Relaxed structures: SrCaGaTaO6

In SrCaGaTaO6, every Ta atom was replaced by Nb or Sb. Each began in the structure of SrCaGaTaO6, and the atoms and the lattice relaxed within its symmetry.

SrCaGaNbO6 (I-4), unstable to distortion according to a learned potential, relaxed in PBEsol (VASP):
{"group": "I-4", "cell": {"a": 5.472, "c": 7.899}, "sites": [["Ca", "2c", 0, 0.5, 0.25], ["Ga", "2a", 0, 0, 0], ["Nb", "2b", 0, 0, 0.5], ["O", "4e", 0, 0, 0.2501], ["O", "8g", 0.1979, 0.3015, 0.4899], ["Sr", "2d", 0, 0.5, 0.75]]}

SrCaGaSbO6 (I-4), unstable to distortion according to a learned potential, relaxed in PBEsol (VASP):
{"group": "I-4", "cell": {"a": 5.457, "c": 7.981}, "sites": [["Ca", "2c", 0, 0.5, 0.25], ["Ga", "2a", 0, 0, 0], ["O", "4e", 0, 0, 0.2508], ["O", "8g", 0.1926, 0.6946, 0.0105], ["Sb", "2b", 0, 0, 0.5], ["Sr", "2d", 0, 0.5, 0.75]]}
